Computed properties of TaRuBi (F-43m)

TaRuBi was built from TaRuSb (F-43m) by replacing Sb by Bi.

Method
r2SCAN: meta-GGA DFT (VASP), gave the structure
HSE06: hybrid DFT (VASP), at the r2SCAN geometry

Computing times, on virtual CPUs of a shared Intel Xeon server
Method | k-points | One run
r2SCAN (VASP) | 8×8×8 | not given
TASK (GPAW) | 8×8×8 | 53 s on 2 CPUs
LAK (VASP) | 8×8×8 | not given
HSE03 (VASP) | 4×4×4 | not given
HSE06 (VASP) | 4×4×4 | not given
RPA@r2SCAN (VASP) | n/a | not given
PBEsol+DMFT (w2dynamics) | 16×16×16 | not given
One run is the wall time to compute the 3-atom cell from scratch, at fixed geometry with those k-points, plus any analysis of its bands, orbitals and charges, which differs between methods. The RPA's time for a cell covers about twenty starts of its program, on the primitive cell and several k-meshes, which count as one run. DMFT's k-points and times are for primitive cells, which can have fewer atoms, and one run covers its bands and all the iterations of its loop.

Spin-orbit coupling is left out of the gap, though the crystal holds Bi. A mobility here is the drift mobility that phonons alone allow, with no impurities, defects or alloy disorder; a Hall mobility can be 0.6 to 2 times that. It is from the Boltzmann equation at the r2SCAN geometry, with bands fitted to a separate HSE06 run and spin–orbit coupling added. The phonons and couplings are PBEsol's, as the program for them takes no meta-GGA. The phonons are adjusted to match the speeds of sound and zone-centre vibrations of r2SCAN (VASP), and PBEsol's permittivity is lowered by a rule tuned to measured ones. In tests with r2SCAN the mobility was 0.7 to 1.2 times the highest measured one for the purest crystals (Si, Ge, GaAs and InP). Across 33 crystals this ratio was typically 1.3, as it was with PBEsol, and between 0.8 and 5 in four cases out of five. A change of under about 10% can be numerical. For electrons, two kinds of valley lie so close in energy that HSE06's usual error could change the mobility greatly.

Structure
The crystal is cubic (F-43m). Its primitive cell in POSCAR format:
TaRuBi
1.0
0 3.1361 3.1361
3.1361 0 3.1361
3.1361 3.1361 0
Ru Bi Ta
1 1 1
Direct
0.75 0.75 0.75
0.5 0.5 0.5
0 0 0

Stability
At 0 K, r2SCAN finds no imaginary vibration at the zone centre. The RPA's numerical error is about 5 meV per atom in a crystal with a clear gap and 15 in one without, or at times three times that, so it doesn't resolve smaller differences. In RPA@r2SCAN (VASP), at the r2SCAN geometry, this crystal's formation energy from the elements is −0.078 eV/atom.

Properties
Property | r2SCAN | HSE06
Band gap (eV) | 0.82 | 1.25
Formation energy (eV/atom) | −0.059 | n/a
Volume per atom (Å³) | 20.56 | n/a
Electron mobility at 300 K (mean over directions), in cm²/(V s) | 489 | n/a

In r2SCAN the gap is indirect; the valence edge is mainly Ru d and Ta d; the conduction edge is mainly Bi s and Ta s. All-electron PBEsol in the program Elk disagrees on the band gap, giving 0.44 eV. Dynamical mean-field theory (PBEsol+DMFT in w2dynamics; U = 4.7 eV and J = 0.62 eV on Ru d) describes the paramagnet at 600 K. Such results depend on U and J, and a gap is typically 0.6 eV off. The paramagnet is an insulator, whose gap is set by a wide band with few states. It has a gap of about 0.5 eV and no large unscreened d moment.